Relaxed structures: TiAl

In TiAl, one Al atom in 16 was replaced by Si or In. All runs used one cell of 32 atoms, in which the atoms and the lattice relaxed.

Si substituting for Al in TiAl (P4/mmm), 1 in 16, relaxed in PBEsol:
{"group": "I4/mmm", "cell": {"a": 11.161, "c": 8.038}, "sites": [["Al", "2b", 0, 0, 0.5], ["Al", "4c", 0, 0.5, 0], ["Al", "8h", 0.2475, 0.2475, 0.5], ["Al", "8i", 0, 0.2527, 0], ["Al", "8j", 0, 0.2477, 0.5], ["Si", "2a", 0, 0, 0], ["Ti", "16k", 0.1258, 0.3742, 0.25], ["Ti", "16m", 0.1235, 0.1235, 0.2407]]}

In substituting for Al in TiAl (P4/mmm), 1 in 16, relaxed in PBEsol:
{"group": "I4/mmm", "cell": {"a": 11.209, "c": 8.117}, "sites": [["Al", "2b", 0, 0, 0.5], ["Al", "4c", 0, 0.5, 0], ["Al", "8h", 0.2478, 0.2478, 0], ["Al", "8i", 0, 0.2523, 0], ["Al", "8j", 0, 0.252, 0.5], ["In", "2a", 0, 0, 0], ["Ti", "16k", 0.1248, 0.3752, 0.25], ["Ti", "16m", 0.1267, 0.1267, 0.259]]}
